Relaxed structures: FePt2Ni5

One point defect at a time was put into FePt2Ni5: Fe vacancy; Pt-on-Ni antisite (site 1 of 3); Ni vacancy (site 3 of 3). The perfect cell has 32 atoms. Its lattice was held, and the atoms relaxed.

FePt2Ni5 (Cmmm), spin-polarized, relaxed in PBEsol:
{"group": "Cmmm", "cell": {"a": 7.216, "b": 7.238, "c": 3.607}, "sites": [["Fe", "2c", 0, 0.5, 0.5], ["Ni", "2d", 0, 0, 0.5], ["Ni", "4f", 0.25, 0.25, 0.5], ["Ni", "4i", 0, 0.2501, 0], ["Pt", "4g", 0.249, 0, 0]]}

A neutral Fe vacancy in FePt2Ni5 (Cmmm), 32-atom cell, spin-polarized, relaxed in PBEsol:
{"group": "Immm", "cell": {"a": 7.216, "b": 7.238, "c": 14.427}, "sites": [["Fe", "2b", 0, 0.5, 0.5], ["Fe", "4j", 0, 0.5, 0.2492], ["Ni", "2a", 0, 0, 0], ["Ni", "2c", 0, 0, 0.5], ["Ni", "4i", 0, 0, 0.2534], ["Ni", "8k", 0.25, 0.25, 0.25], ["Ni", "8l", 0, 0.2489, 0.1264], ["Ni", "8l", 0, 0.249, 0.3756], ["Ni", "8n", 0.2482, 0.25, 0], ["Pt", "8m", 0.2448, 0.5, 0.1221], ["Pt", "8m", 0.2483, 0, 0.1258]]}

A neutral Pt-on-Ni antisite (site 1 of 3) in FePt2Ni5 (Cmmm), 32-atom cell, spin-polarized, relaxed in PBEsol:
{"group": "C2/m", "cell": {"a": 10.221, "b": 14.427, "c": 7.216, "beta": 134.91}, "sites": [["Fe", "4f", 0.25, 0.25, 0.5], ["Fe", "4i", 0.2437, 0.5, 0.4909], ["Ni", "2b", 0, 0.5, 0], ["Ni", "2c", 0, 0, 0.5], ["Ni", "2d", 0, 0.5, 0.5], ["Ni", "4e", 0.25, 0.25, 0], ["Ni", "4g", 0, 0.2502, 0], ["Ni", "4h", 0, 0.248, 0.5], ["Ni", "4i", 0.2455, 0.5, 0.9965], ["Ni", "8j", 0.0002, 0.3743, 0.2482], ["Ni", "8j", 0.0004, 0.127, 0.2512], ["Pt", "2a", 0, 0, 0], ["Pt", "8j", 0.2433, 0.3719, 0.7441], ["Pt", "8j", 0.2499, 0.3752, 0.2489]]}

A neutral Ni vacancy (site 3 of 3) in FePt2Ni5 (Cmmm), 32-atom cell, spin-polarized, relaxed in PBEsol:
{"group": "Immm", "cell": {"a": 7.216, "b": 7.238, "c": 14.427}, "sites": [["Fe", "2b", 0, 0.5, 0.5], ["Fe", "2d", 0, 0.5, 0], ["Fe", "4j", 0, 0.5, 0.2462], ["Ni", "2a", 0, 0, 0], ["Ni", "4i", 0, 0, 0.2511], ["Ni", "8k", 0.25, 0.25, 0.25], ["Ni", "8l", 0, 0.2514, 0.1248], ["Ni", "8l", 0, 0.2519, 0.3757], ["Ni", "8n", 0.2488, 0.2466, 0], ["Pt", "8m", 0.2417, 0, 0.3792], ["Pt", "8m", 0.249, 0, 0.126]]}
